Relaxed structures: PdZn2F6

One point defect at a time was put into PdZn2F6: Pd interstitial; H interstitial; Xe interstitial. The perfect cell has 27 atoms. Its lattice was held, and the atoms relaxed.

PdZn2F6 (P-31m), relaxed in r2SCAN:
{"group": "P-31m", "cell": {"a": 5.259, "c": 4.571}, "sites": [["F", "6k", 0, 0.3465, 0.2331], ["Pd", "1b", 0, 0, 0.5], ["Zn", "2c", "1/3", "2/3", 0]]}

PdZn2F6 (P-31m), relaxed in PBEsol:
{"group": "P-31m", "cell": {"a": 5.255, "c": 4.575}, "sites": [["F", "6k", 0, 0.3448, 0.2337], ["Pd", "1b", 0, 0, 0.5], ["Zn", "2c", "1/3", "2/3", 0]]}

A neutral Pd interstitial in PdZn2F6 (P-31m), 27-atom cell, relaxed in r2SCAN:
28
Lattice="-2.6293 -4.5541 4.5712 5.2586 0 4.5712 -2.6293 4.5541 4.5712" pbc="T T T"
Pd 0.005 0.098 2.287
F 0.79 -1.308 3.441
F 0.919 1.552 3.383
F 3.515 0.054 3.488
F -1.593 2.599 3.634
F -2.165 0.164 3.777
Zn 2.542 -1.28 4.575
Zn 0.069 2.935 4.638
Zn -2.7 1.566 5.105
F -1.199 -1.863 5.322
F 1.596 0.165 5.674
F 4.297 -1.373 5.839
F -0.934 1.747 5.961
Pd -0.219 -0.119 6.828
Zn 2.559 1.445 6.832
F 2.053 -1.761 7.165
Pd 0.231 -2.409 7.542
F -1.99 -0.197 7.831
F -4.416 1.081 8.112
F 1.184 1.95 8.167
Zn -2.655 1.424 8.959
Zn 2.362 -1.61 9.068
F -0.854 1.57 9.575
F -0.812 -1.594 10.236
F -3.018 -0.047 10.235
F 1.627 -3.073 10.32
F 1.542 -0.107 10.275
Pd -0.109 -0.094 11.433

A neutral Pd interstitial in PdZn2F6 (P-31m), 27-atom cell, relaxed in PBEsol:
28
Lattice="-2.6275 -4.5509 4.5751 5.255 0 4.5751 -2.6275 4.5509 4.5751" pbc="T T T"
Pd 0.002 0.098 2.292
F 0.789 -1.308 3.442
F 0.949 1.548 3.374
F 3.513 0.061 3.474
F -1.58 2.595 3.645
F -2.17 0.158 3.789
Zn 2.538 -1.275 4.571
Zn 0.089 2.93 4.635
Zn -2.689 1.573 5.114
F -1.222 -1.844 5.326
F 1.565 0.165 5.683
F 4.288 -1.365 5.847
F -0.914 1.733 5.969
Pd -0.219 -0.121 6.82
Zn 2.56 1.437 6.85
F 2.046 -1.757 7.155
Pd 0.242 -2.412 7.539
F -1.958 -0.193 7.836
F -4.418 1.087 8.116
F 1.178 1.94 8.181
Zn -2.666 1.434 8.985
Zn 2.321 -1.611 9.075
F -0.856 1.574 9.586
F -0.796 -1.59 10.248
F -3.026 -0.056 10.233
F 1.618 -3.088 10.329
F 1.544 -0.1 10.303
Pd -0.101 -0.097 11.446

A neutral H interstitial in PdZn2F6 (P-31m), 27-atom cell, relaxed in r2SCAN:
{"group": "C2/m", "cell": {"a": 10.547, "b": 9.108, "c": 6.968, "beta": 101.09}, "sites": [["F", "4i", 0.0535, 0.5, 0.3725], ["F", "4i", 0.1129, 0, 0.965], ["F", "4i", 0.1997, 0, 0.6305], ["F", "8j", 0.0382, 0.1915, 0.289], ["F", "8j", 0.1377, 0.3413, 0.033], ["F", "8j", 0.1955, 0.3328, 0.6363], ["H", "2d", 0, 0.5, 0.5], ["Pd", "2c", 0, 0, 0.5], ["Pd", "4i", 0.1724, 0.5, 0.8362], ["Zn", "4g", 0, 0.1664, 0], ["Zn", "8j", 0.1789, 0.3316, 0.3282]]}

A neutral H interstitial in PdZn2F6 (P-31m), 27-atom cell, relaxed in PBEsol:
{"group": "C2/m", "cell": {"a": 10.552, "b": 9.102, "c": 6.967, "beta": 101.17}, "sites": [["F", "4i", 0.0383, 0.5, 0.3569], ["F", "4i", 0.1218, 0, 0.0026], ["F", "4i", 0.212, 0, 0.6515], ["F", "8j", 0.0354, 0.1752, 0.2983], ["F", "8j", 0.1328, 0.3313, 0.0407], ["F", "8j", 0.1933, 0.3297, 0.6292], ["H", "2d", 0, 0.5, 0.5], ["Pd", "2c", 0, 0, 0.5], ["Pd", "4i", 0.1723, 0.5, 0.8419], ["Zn", "4g", 0, 0.1665, 0], ["Zn", "8j", 0.1738, 0.3277, 0.332]]}

A neutral Xe interstitial in PdZn2F6 (P-31m), 27-atom cell, relaxed in r2SCAN:
28
Lattice="-2.6293 -4.5541 4.5712 5.2586 0 4.5712 -2.6293 4.5541 4.5712" pbc="T T T"
Pd 0.111 0.169 2.289
F 0.703 -1.392 3.404
F -1.524 2.597 3.406
F -2.046 -3.376 3.619
F 3.332 -0.138 3.563
F 0.56 1.244 3.871
Zn 2.356 -1.414 4.597
Zn -0.084 2.872 4.682
F -2.646 3.688 5.243
F -1.077 -1.929 5.412
F 1.512 0.143 5.901
F -1.183 1.687 5.965
F 3.316 -1.873 6.236
Pd -0.31 0.077 6.803
Zn 2.639 1.385 6.929
F -2.079 -0.222 7.633
Xe 0.499 -2.097 7.705
F 1.141 1.864 8.177
F 3 0.127 8.489
Zn -2.809 1.339 8.805
Zn 2.466 -1.459 9.422
F -1.009 1.376 9.432
Zn 2.175 1.759 9.863
F -2.935 -0.065 10.187
F 1.665 -3.011 10.34
F -0.925 -1.661 10.38
F 1.342 -0.049 10.373
Pd -0.3 -0.123 11.548

A neutral Xe interstitial in PdZn2F6 (P-31m), 27-atom cell, relaxed in PBEsol:
28
Lattice="-2.6275 -4.5509 4.5751 5.255 0 4.5751 -2.6275 4.5509 4.5751" pbc="T T T"
Pd 0.1 0.179 2.295
F 0.712 -1.358 3.399
F -1.532 2.602 3.421
F -2.052 -3.379 3.61
F 3.347 -0.122 3.561
F -2.257 0.141 3.948
F 0.589 1.262 3.854
Zn 2.36 -1.403 4.592
Zn -0.083 2.858 4.698
F -2.648 3.688 5.262
F -1.086 -1.933 5.404
F 1.498 0.152 5.907
F -1.178 1.67 5.989
F 3.302 -1.869 6.239
Pd -0.308 0.057 6.821
Zn 2.639 1.377 6.946
Xe 0.514 -2.111 7.677
F -2.07 -0.237 7.652
F 1.129 1.862 8.181
Zn -2.817 1.323 8.815
Zn 2.446 -1.466 9.406
F -1.025 1.394 9.443
Zn 2.172 1.757 9.873
F -2.931 -0.079 10.207
F 1.666 -3.015 10.35
F -0.9 -1.65 10.378
F 1.335 -0.054 10.387
Pd -0.293 -0.128 11.551
